Relaxed structures: NiCu3Al3

Films of NiCu3Al3 with (11-20) faces were cut to different thicknesses. Each has the bulk's composition, and bare surfaces. The in-plane lattice was held at the bulk's, and all atoms relaxed.

The (11-20) surface of NiCu3Al3 (R3m), 4.0 Å film, relaxed in r2SCAN:
21
Lattice="14.211 0.0079 0 -0.5143 4.6422 0 0 0 15.6977" pbc="T T F"
Al 10.076 0.423 6.414
Al 2.077 0.971 6.419
Al 5.621 2.922 6.426
Cu 7.875 1.676 6.609
Ni 3.591 4.271 6.63
Cu -0.188 2.201 6.659
Cu 11.779 3.804 6.653
Al 5.92 0.621 7.849
Cu 11.989 1.444 7.849
Ni 3.844 1.952 7.849
Al 9.826 2.734 7.849
Al 1.773 3.283 7.849
Cu 7.628 3.99 7.849
Cu -0.4 4.576 7.849
Cu -0.188 2.201 9.038
Cu 11.779 3.804 9.045
Cu 7.875 1.676 9.088
Ni 3.591 4.271 9.067
Al 10.076 0.423 9.284
Al 2.077 0.971 9.279
Al 5.621 2.922 9.272

The (11-20) surface of NiCu3Al3 (R3m), 4.0 Å film, relaxed in PBEsol:
21
Lattice="14.1499 0.0011 0 -0.5143 4.6424 0 0 0 15.6977" pbc="T T F"
Al 10.036 0.4 6.399
Al 2.072 0.992 6.4
Al 5.586 2.913 6.403
Cu 7.843 1.668 6.611
Ni 3.571 4.279 6.637
Cu -0.199 2.222 6.661
Cu 11.736 3.775 6.656
Al 5.901 0.618 7.849
Cu 11.941 1.412 7.849
Ni 3.826 1.96 7.849
Al 9.789 2.713 7.849
Al 1.752 3.296 7.849
Cu 7.594 3.978 7.849
Cu -0.404 4.602 7.849
Cu -0.199 2.222 9.036
Cu 11.736 3.775 9.042
Cu 7.843 1.668 9.086
Ni 3.571 4.279 9.06
Al 10.036 0.4 9.298
Al 2.072 0.992 9.298
Al 5.586 2.913 9.295

The (11-20) surface of NiCu3Al3 (R3m), 5.4 Å film, relaxed in r2SCAN:
28
Lattice="14.211 0.0079 0 -0.5143 4.6422 0 0 0 17.0465" pbc="T T F"
Al 10.128 0.404 6.521
Al 2.022 0.971 6.477
Al 5.632 2.923 6.477
Cu 7.864 1.651 6.72
Cu 11.791 3.788 6.738
Ni 3.579 4.275 6.706
Cu -0.184 2.255 6.759
Al 9.83 2.715 7.727
Cu 7.629 3.976 7.718
Al 5.917 0.616 7.792
Cu 12.02 1.45 7.824
Ni 3.839 1.948 7.793
Al 1.771 3.287 7.79
Cu -0.427 4.605 7.797
Cu -0.17 2.284 9.25
Cu 11.762 3.771 9.223
Al 10.087 0.394 9.32
Al 2.028 0.966 9.257
Cu 7.886 1.655 9.329
Al 5.66 2.937 9.254
Ni 3.582 4.269 9.254
Cu 12.048 1.467 10.309
Ni 3.836 1.954 10.34
Cu 7.607 3.972 10.327
Cu -0.441 4.576 10.288
Al 9.871 2.726 10.526
Al 5.889 0.602 10.57
Al 1.765 3.292 10.569

The (11-20) surface of NiCu3Al3 (R3m), 5.4 Å film, relaxed in PBEsol:
28
Lattice="14.1499 0.0011 0 -0.5143 4.6424 0 0 0 17.0465" pbc="T T F"
Al 10.088 0.388 6.501
Al 2.017 0.981 6.456
Al 5.599 2.921 6.454
Cu 7.833 1.642 6.726
Cu 11.745 3.761 6.745
Ni 3.561 4.281 6.716
Cu -0.193 2.273 6.765
Al 9.79 2.699 7.734
Cu 7.595 3.965 7.714
Al 5.895 0.617 7.796
Cu 11.969 1.423 7.821
Ni 3.82 1.953 7.796
Al 1.754 3.295 7.79
Cu -0.429 4.626 7.793
Cu 11.712 3.744 9.225
Al 10.047 0.378 9.313
Al 2.011 0.973 9.257
Cu 7.852 1.644 9.333
Cu -0.172 2.304 9.253
Al 5.638 2.938 9.251
Ni 3.563 4.274 9.251
Cu 12.002 1.44 10.302
Ni 3.818 1.959 10.331
Cu 7.575 3.964 10.32
Cu -0.45 4.594 10.282
Al 9.83 2.71 10.546
Al 5.856 0.6 10.592
Al 1.759 3.302 10.59

The (11-20) surface of NiCu3Al3 (R3m), 6.7 Å film, relaxed in r2SCAN:
35
Lattice="14.211 0.0079 0 -0.5143 4.6422 0 0 0 18.3953" pbc="T T F"
Al 10.133 0.368 6.401
Al 2.025 1.021 6.4
Al 5.627 2.923 6.395
Cu 7.883 1.628 6.645
Cu -0.201 2.248 6.741
Cu 11.814 3.774 6.745
Ni 3.565 4.303 6.68
Al 9.847 2.674 7.736
Cu 7.635 3.946 7.749
Al 5.919 0.627 7.761
Ni 3.834 1.989 7.795
Al 1.75 3.325 7.769
Cu 0.083 0.004 7.879
Cu 12.019 1.392 7.869
Al 10.072 0.338 9.198
Al 2.054 1.017 9.198
Cu 7.883 1.634 9.198
Cu -0.224 2.309 9.198
Al 5.651 2.945 9.198
Cu 11.785 3.729 9.198
Ni 3.595 4.301 9.198
Cu 0.083 0.004 10.516
Cu 12.019 1.392 10.526
Al 5.919 0.627 10.635
Ni 3.834 1.989 10.6
Al 1.75 3.325 10.627
Cu 7.635 3.946 10.646
Al 9.847 2.674 10.659
Cu -0.201 2.248 11.654
Cu 11.814 3.774 11.65
Ni 3.565 4.303 11.715
Cu 7.883 1.628 11.75
Al 10.133 0.368 11.994
Al 2.025 1.021 11.995
Al 5.627 2.923 12

The (11-20) surface of NiCu3Al3 (R3m), 6.7 Å film, relaxed in PBEsol:
35
Lattice="14.1499 0.0011 0 -0.5143 4.6424 0 0 0 18.3953" pbc="T T F"
Al 10.094 0.363 6.382
Al 2.023 1.021 6.376
Al 5.592 2.923 6.368
Cu 7.85 1.626 6.652
Cu -0.21 2.246 6.744
Cu 11.77 3.761 6.749
Ni 3.547 4.303 6.691
Al 9.807 2.67 7.732
Cu 7.601 3.942 7.744
Al 5.897 0.628 7.759
Ni 3.818 1.989 7.8
Al 1.733 3.321 7.765
Cu 0.082 0.009 7.886
Cu 11.965 1.378 7.876
Al 10.023 0.33 9.198
Al 2.045 1.017 9.198
Cu 7.848 1.633 9.198
Cu -0.226 2.314 9.198
Al 5.629 2.945 9.198
Cu 11.73 3.718 9.198
Ni 3.577 4.297 9.198
Cu 0.082 0.009 10.509
Cu 11.965 1.378 10.52
Al 5.897 0.628 10.637
Ni 3.818 1.989 10.595
Al 1.733 3.321 10.63
Al 9.807 2.67 10.664
Cu 7.601 3.942 10.651
Cu 11.77 3.761 11.646
Cu 7.85 1.626 11.743
Cu -0.21 2.246 11.651
Ni 3.547 4.303 11.704
Al 10.094 0.363 12.014
Al 2.023 1.021 12.019
Al 5.592 2.923 12.028
